Relaxed structures: AgCuCdSiTe4

In AgCuCdSiTe4, one Si atom in 5 was replaced by V, Ga or Bi. All runs used one cell of 40 atoms, in which the atoms and the lattice relaxed.

AgCuCdSiTe4 (I-4), relaxed in vdW-DF3-opt2 (Quantum ESPRESSO):
{"group": "I-4", "cell": {"a": 6.269, "c": 12.114}, "sites": [["Ag", "2a", 0, 0, 0], ["Cd", "2d", 0, 0.5, 0.75], ["Cu", "2b", 0, 0, 0.5], ["Si", "2c", 0, 0.5, 0.25], ["Te", "8g", 0.2164, 0.7423, 0.3793]]}

V substituting for Si in AgCuCdSiTe4 (I-4), 1 in 5, spin-polarized, relaxed in r2SCAN (our DFT code):
{"group": "I-4", "cell": {"a": 13.994, "c": 12.157}, "sites": [["Ag", "2b", 0, 0, 0.5], ["Ag", "8g", 0.1026, 0.6987, 0.9971], ["Cd", "2d", 0, 0.5, 0.75], ["Cd", "8g", 0.0988, 0.1996, 0.2509], ["Cu", "2a", 0, 0, 0], ["Cu", "8g", 0.0985, 0.7033, 0.5025], ["Si", "8g", 0.1011, 0.1999, 0.7521], ["Te", "8g", 0.0375, 0.3568, 0.3783], ["Te", "8g", 0.0381, 0.8392, 0.6249], ["Te", "8g", 0.0608, 0.861, 0.1196], ["Te", "8g", 0.0631, 0.3401, 0.8791], ["Te", "8g", 0.2353, 0.7594, 0.3768], ["V", "2c", 0, 0.5, 0.25]]}

V substituting for Si in AgCuCdSiTe4 (I-4), 1 in 5, spin-polarized, relaxed in PBEsol (our DFT code):
{"group": "I-4", "cell": {"a": 13.855, "c": 12.006}, "sites": [["Ag", "2b", 0, 0, 0.5], ["Ag", "8g", 0.103, 0.6991, 0.9973], ["Cd", "2d", 0, 0.5, 0.75], ["Cd", "8g", 0.0994, 0.1994, 0.251], ["Cu", "2a", 0, 0, 0], ["Cu", "8g", 0.0978, 0.7024, 0.5023], ["Si", "8g", 0.101, 0.2001, 0.7522], ["Te", "8g", 0.0382, 0.358, 0.3779], ["Te", "8g", 0.039, 0.8395, 0.6228], ["Te", "8g", 0.0598, 0.8603, 0.1184], ["Te", "8g", 0.0618, 0.3412, 0.8811], ["Te", "8g", 0.2356, 0.7585, 0.3787], ["V", "2c", 0, 0.5, 0.25]]}

Ga substituting for Si in AgCuCdSiTe4 (I-4), 1 in 5, relaxed in r2SCAN (our DFT code):
{"group": "I-4", "cell": {"a": 14.006, "c": 12.13}, "sites": [["Ag", "2b", 0, 0, 0.5], ["Ag", "8g", 0.1009, 0.6995, 0.9972], ["Cd", "2d", 0, 0.5, 0.75], ["Cd", "8g", 0.0979, 0.2017, 0.2518], ["Cu", "2a", 0, 0, 0], ["Cu", "8g", 0.0987, 0.7026, 0.5016], ["Ga", "2c", 0, 0.5, 0.25], ["Si", "8g", 0.1012, 0.1998, 0.7511], ["Te", "8g", 0.039, 0.3565, 0.3825], ["Te", "8g", 0.0391, 0.8393, 0.6247], ["Te", "8g", 0.0606, 0.8615, 0.1198], ["Te", "8g", 0.0636, 0.34, 0.8788], ["Te", "8g", 0.2363, 0.7589, 0.377]]}

Ga substituting for Si in AgCuCdSiTe4 (I-4), 1 in 5, relaxed in PBEsol (our DFT code):
{"group": "I-4", "cell": {"a": 13.866, "c": 12.007}, "sites": [["Ag", "2b", 0, 0, 0.5], ["Ag", "8g", 0.101, 0.6998, 0.9969], ["Cd", "2d", 0, 0.5, 0.75], ["Cd", "8g", 0.0978, 0.2014, 0.2516], ["Cu", "2a", 0, 0, 0], ["Cu", "8g", 0.0988, 0.7025, 0.5019], ["Ga", "2c", 0, 0.5, 0.25], ["Si", "8g", 0.1013, 0.1999, 0.751], ["Te", "8g", 0.0398, 0.3558, 0.3839], ["Te", "8g", 0.04, 0.84, 0.6232], ["Te", "8g", 0.0597, 0.8607, 0.1182], ["Te", "8g", 0.0627, 0.341, 0.8804], ["Te", "8g", 0.237, 0.7577, 0.3786]]}

Ga substituting for Si in AgCuCdSiTe4 (I-4), 1 in 5, relaxed in vdW-DF3-opt2 (Quantum ESPRESSO):
{"group": "I-4", "cell": {"a": 14.02, "c": 12.133}, "sites": [["Ag", "2b", 0, 0, 0.5], ["Ag", "8g", 0.101, 0.6996, 0.9966], ["Cd", "2d", 0, 0.5, 0.75], ["Cd", "8g", 0.0977, 0.2015, 0.2516], ["Cu", "2a", 0, 0, 0], ["Cu", "8g", 0.0986, 0.7027, 0.5018], ["Ga", "2c", 0, 0.5, 0.25], ["Si", "8g", 0.1014, 0.1999, 0.7511], ["Te", "8g", 0.0397, 0.3561, 0.3834], ["Te", "8g", 0.0398, 0.8399, 0.6238], ["Te", "8g", 0.0599, 0.8609, 0.1186], ["Te", "8g", 0.063, 0.3409, 0.88], ["Te", "8g", 0.2368, 0.7578, 0.3781]]}

Bi substituting for Si in AgCuCdSiTe4 (I-4), 1 in 5, spin-polarized, relaxed in r2SCAN (our DFT code):
{"group": "I-4", "cell": {"a": 14.08, "c": 12.276}, "sites": [["Ag", "2b", 0, 0, 0.5], ["Ag", "8g", 0.1003, 0.7055, 0.9871], ["Bi", "2c", 0, 0.5, 0.25], ["Cd", "2d", 0, 0.5, 0.75], ["Cd", "8g", 0.0966, 0.1977, 0.2501], ["Cu", "2a", 0, 0, 0], ["Cu", "8g", 0.0995, 0.706, 0.5083], ["Si", "8g", 0.1038, 0.1991, 0.7519], ["Te", "8g", 0.0363, 0.8417, 0.6284], ["Te", "8g", 0.0458, 0.3422, 0.3994], ["Te", "8g", 0.061, 0.8615, 0.1184], ["Te", "8g", 0.0654, 0.3397, 0.8764], ["Te", "8g", 0.2332, 0.7559, 0.3744]]}

Bi substituting for Si in AgCuCdSiTe4 (I-4), 1 in 5, spin-polarized, relaxed in PBEsol (our DFT code):
{"group": "I-4", "cell": {"a": 13.928, "c": 12.168}, "sites": [["Ag", "2b", 0, 0, 0.5], ["Ag", "8g", 0.1004, 0.7048, 0.9879], ["Bi", "2c", 0, 0.5, 0.25], ["Cd", "2d", 0, 0.5, 0.75], ["Cd", "8g", 0.0959, 0.1988, 0.2496], ["Cu", "2a", 0, 0, 0], ["Cu", "8g", 0.1008, 0.7063, 0.5089], ["Si", "8g", 0.1035, 0.199, 0.7517], ["Te", "8g", 0.0382, 0.8429, 0.6272], ["Te", "8g", 0.0459, 0.3408, 0.4012], ["Te", "8g", 0.0602, 0.8606, 0.1162], ["Te", "8g", 0.0642, 0.3408, 0.8781], ["Te", "8g", 0.2343, 0.7547, 0.3761]]}

Bi substituting for Si in AgCuCdSiTe4 (I-4), 1 in 5, spin-polarized, relaxed in r2SCAN+D4 (our DFT code):
{"group": "I-4", "cell": {"a": 14.013, "c": 12.221}, "sites": [["Ag", "2b", 0, 0, 0.5], ["Ag", "8g", 0.1002, 0.7055, 0.9863], ["Bi", "2c", 0, 0.5, 0.25], ["Cd", "2d", 0, 0.5, 0.75], ["Cd", "8g", 0.0962, 0.1981, 0.2498], ["Cu", "2a", 0, 0, 0], ["Cu", "8g", 0.0996, 0.7064, 0.5085], ["Si", "8g", 0.1038, 0.199, 0.752], ["Te", "8g", 0.0366, 0.842, 0.6286], ["Te", "8g", 0.0461, 0.342, 0.3999], ["Te", "8g", 0.0609, 0.8612, 0.1179], ["Te", "8g", 0.0655, 0.34, 0.8765], ["Te", "8g", 0.2331, 0.7556, 0.3745]]}
